Relaxed structures: Cu2GeSe3

In Cu2GeSe3, every Cu atom was replaced by Li or Au. Each began in the structure of Cu2GeSe3, and the atoms and the lattice relaxed within its symmetry.

Cu2GeSe3 (Cc), relaxed in LDA (GPAW):
{"group": "Cc", "cell": {"a": 6.684, "b": 11.625, "c": 6.729, "beta": 109.35}, "sites": [["Cu", "4a", 0.4844, 0.2473, 0.9953], ["Cu", "4a", 0.4971, 0.4166, 0.4989], ["Ge", "4a", 0.4749, 0.0876, 0.4791], ["Se", "4a", 0.0992, 0.0854, 0.3686], ["Se", "4a", 0.1129, 0.2473, 0.8639], ["Se", "4a", 0.1205, 0.4136, 0.3699]]}

Cu2GeSe3 (Cc), relaxed in HISS (our DFT code):
{"group": "Cc", "cell": {"a": 6.779, "b": 11.896, "c": 6.763, "beta": 108.46}, "sites": [["Cu", "4a", 0.4867, 0.2475, 0.9967], ["Cu", "4a", 0.4986, 0.4129, 0.4992], ["Ge", "4a", 0.471, 0.0854, 0.4758], ["Se", "4a", 0.1106, 0.084, 0.3758], ["Se", "4a", 0.1108, 0.4198, 0.3574], ["Se", "4a", 0.1112, 0.2562, 0.8707]]}

Li2GeSe3 (Cc), relaxed in LDA (GPAW):
{"group": "Cc", "cell": {"a": 6.728, "b": 12.365, "c": 6.65, "beta": 103.63}, "sites": [["Ge", "4a", 0.4675, 0.0833, 0.4723], ["Li", "4a", 0.0063, 0.0948, 0.0129], ["Li", "4a", 0.4805, 0.2456, 0.9874], ["Se", "4a", 0.108, 0.2642, 0.8618], ["Se", "4a", 0.1103, 0.4255, 0.3433], ["Se", "4a", 0.1162, 0.0807, 0.3979]]}

Li2GeSe3 (Cc), relaxed in HISS (our DFT code):
{"group": "Cc", "cell": {"a": 6.908, "b": 12.518, "c": 6.73, "beta": 104.46}, "sites": [["Ge", "4a", 0.4664, 0.0817, 0.4723], ["Li", "4a", 0.0057, 0.0935, 0.0044], ["Li", "4a", 0.4821, 0.2499, 0.9947], ["Se", "4a", 0.1012, 0.4269, 0.341], ["Se", "4a", 0.109, 0.2685, 0.8721], ["Se", "4a", 0.1245, 0.0808, 0.3911]]}

Au2GeSe3 (Cc), relaxed in LDA (GPAW):
{"group": "Cc", "cell": {"a": 6.599, "b": 12.61, "c": 6.535, "beta": 93.38}, "sites": [["Au", "4a", 0.0894, 0.1385, 0.1112], ["Au", "4a", 0.4293, 0.2287, 0.9036], ["Ge", "4a", 0.4651, 0.0768, 0.4742], ["Se", "4a", 0.0582, 0.2615, 0.814], ["Se", "4a", 0.1075, 0.0644, 0.4618], ["Se", "4a", 0.1395, 0.4308, 0.3109]]}

Au2GeSe3 (Cc), relaxed in HISS (our DFT code):
{"group": "Cc", "cell": {"a": 7.125, "b": 12.935, "c": 6.79, "beta": 96.96}, "sites": [["Au", "4a", 0.0991, 0.1593, 0.1306], ["Au", "4a", 0.4009, 0.2131, 0.8848], ["Ge", "4a", 0.4667, 0.0746, 0.4713], ["Se", "4a", 0.0651, 0.2689, 0.8335], ["Se", "4a", 0.1159, 0.4325, 0.3125], ["Se", "4a", 0.1413, 0.0668, 0.4429]]}
